Relaxed structures: MgNiCu

In MgNiCu, every Mg atom was replaced by Al, Sc or Zn. Each began in the structure of MgNiCu, and the atoms and the lattice relaxed within its symmetry.

MgNiCu (Imma), relaxed in PBEsol:
{"group": "Imma", "cell": {"a": 4.802, "b": 4.879, "c": 6.803}, "sites": [["Cu", "4d", 0.25, 0.25, 0.75], ["Mg", "4e", 0, 0.25, 0.3722], ["Ni", "4a", 0, 0, 0]]}

MgNiCu (Imma), relaxed in r2SCAN+rVV10:
{"group": "Imma", "cell": {"a": 4.802, "b": 4.874, "c": 6.797}, "sites": [["Cu", "4d", 0.25, 0.25, 0.75], ["Mg", "4e", 0, 0.25, 0.3721], ["Ni", "4a", 0, 0, 0]]}

AlNiCu (Imma), unstable to distortion according to a learned potential, relaxed in r2SCAN+rVV10:
{"group": "Imma", "cell": {"a": 4.582, "b": 4.816, "c": 6.619}, "sites": [["Al", "4e", 0, 0.25, 0.3712], ["Cu", "4d", 0.25, 0.25, 0.75], ["Ni", "4a", 0, 0, 0]]}

ScNiCu (Imma), relaxed in PBEsol:
{"group": "Imma", "cell": {"a": 4.836, "b": 4.956, "c": 6.892}, "sites": [["Cu", "4d", 0.25, 0.25, 0.75], ["Ni", "4a", 0, 0, 0], ["Sc", "4e", 0, 0.25, 0.3733]]}

ScNiCu (Imma), relaxed in r2SCAN+rVV10:
{"group": "Imma", "cell": {"a": 4.851, "b": 4.973, "c": 6.902}, "sites": [["Cu", "4d", 0.25, 0.25, 0.75], ["Ni", "4a", 0, 0, 0], ["Sc", "4e", 0, 0.25, 0.373]]}

ZnNiCu (Imma), unstable to distortion according to a learned potential, relaxed in PBEsol:
{"group": "Imma", "cell": {"a": 4.617, "b": 4.853, "c": 6.534}, "sites": [["Cu", "4d", 0.25, 0.25, 0.75], ["Ni", "4a", 0, 0, 0], ["Zn", "4e", 0, 0.25, 0.3691]]}

ZnNiCu (Imma), unstable to distortion according to a learned potential, relaxed in r2SCAN+rVV10:
{"group": "Imma", "cell": {"a": 4.608, "b": 4.858, "c": 6.517}, "sites": [["Cu", "4d", 0.25, 0.25, 0.75], ["Ni", "4a", 0, 0, 0], ["Zn", "4e", 0, 0.25, 0.3689]]}

ZnNiCu (Imma), held on the lattice of MgNiCu, relaxed in r2SCAN:
{"group": "Imma", "cell": {"a": 4.818, "b": 4.89, "c": 6.818}, "sites": [["Cu", "4d", 0.25, 0.25, 0.75], ["Ni", "4a", 0, 0, 0], ["Zn", "4e", 0, 0.25, 0.3643]]}

ZnNiCu (Imma), held on the lattice of MgNiCu, relaxed in PBEsol:
{"group": "Imma", "cell": {"a": 4.802, "b": 4.879, "c": 6.803}, "sites": [["Cu", "4d", 0.25, 0.25, 0.75], ["Ni", "4a", 0, 0, 0], ["Zn", "4e", 0, 0.25, 0.3656]]}

ZnNiCu (Imma), held on the lattice of MgNiCu, relaxed in r2SCAN+rVV10:
{"group": "Imma", "cell": {"a": 4.802, "b": 4.874, "c": 6.797}, "sites": [["Cu", "4d", 0.25, 0.25, 0.75], ["Ni", "4a", 0, 0, 0], ["Zn", "4e", 0, 0.25, 0.3652]]}
